Cubic Ta2TiIr from first principles

Ta2TiIr was built from Ta2NbIr (Fm-3m) by replacing Nb by Ti.

Structure relaxed by r2SCAN in our DFT code. Also run on that structure: RPA@r2SCAN (VASP). Relaxed separately: the hybrid HSE06 (our DFT code) and PBEsol (VASP).

Computing times, on virtual CPUs of a shared Intel Xeon server
Method | k-points | One run
r2SCAN (our DFT code) | 11×11×11 | 51 s on 1 CPU
r2SCAN (VASP) | 11×11×11 | not given
PBEsol (VASP) | 11×11×11 | not given
mBEEF (VASP) | 11×11×11 | not given
r2SCAN+SOC (our DFT code) | 11×11×11 | 85 s on 1 CPU
HSE12s (our DFT code) | 9×9×9 | 59 s on 4 CPUs
HSE06 (our DFT code) | 9×9×9 | 54 s on 4 CPUs
RPA@r2SCAN (VASP) | n/a | not given
PBEsol+DMFT (w2dynamics) | 16×16×16 | not given
One run is the wall time to compute the 4-atom cell from scratch, at fixed geometry with those k-points, plus any analysis of its bands, orbitals and charges, which differs between methods. The RPA's time for a cell covers about twenty starts of its program, on the primitive cell and several k-meshes, which count as one run. DMFT's k-points and times are for primitive cells, which can have fewer atoms, and one run covers its bands and all the iterations of its loop.

The RPA's numerical error is about 5 meV per atom in a crystal with a clear gap and 15 in one without, or at times three times that, so it doesn't resolve smaller differences. HSE06 tends to make a metal's bands too wide and its moments too large, so a GGA is often nearer to measurement. The density of states is a broadened average over interpolated bands, and can be 20% or more from the value at the Fermi level itself.

The crystal is cubic (Fm-3m). Its primitive cell in POSCAR format:
Ta2TiIr
1.0
0 3.1864 3.1864
3.1864 0 3.1864
3.1864 3.1864 0
Ti Ta Ir
1 2 1
Direct
0 0 0
0.25 0.25 0.25
0.75 0.75 0.75
0.5 0.5 0.5

Property | Method and value
Formation energy (eV/atom) | r2SCAN gives −0.376, HSE06 gives −0.397, PBEsol gives −0.365, RPA@r2SCAN gives −0.345
Volume per atom (Å³) | r2SCAN gives 16.18, HSE06 gives 16.08, PBEsol gives 15.90
Bulk modulus (GPa) | HSE06 gives 239, PBEsol gives 237
Density of states at E_F (states/eV per atom) | r2SCAN gives 0.65, HSE06 gives 0.56, PBEsol gives 0.66
Shear modulus (GPa) | HSE06 gives 71, PBEsol gives 85
Debye temperature from elasticity (K) | HSE06 gives 284, PBEsol gives 309
Highest phonon at Γ (cm⁻¹) | r2SCAN gives 265, HSE06 gives 271, PBEsol gives 266

It has no band gap in r2SCAN, and the states at the Fermi level are mainly Ti d and Ta d. It has none in HSE12s or HSE06 either. Dynamical mean-field theory (PBEsol+DMFT in w2dynamics; U = 3.7 eV and J = 0.57 eV on Ti d) describes the paramagnet at 600 K. Such results depend on U and J. The paramagnet is a Fermi liquid. It has a mass enhancement of 1.1 and no large unscreened d moment.

At 0 K, r2SCAN finds no imaginary vibration at the zone centre.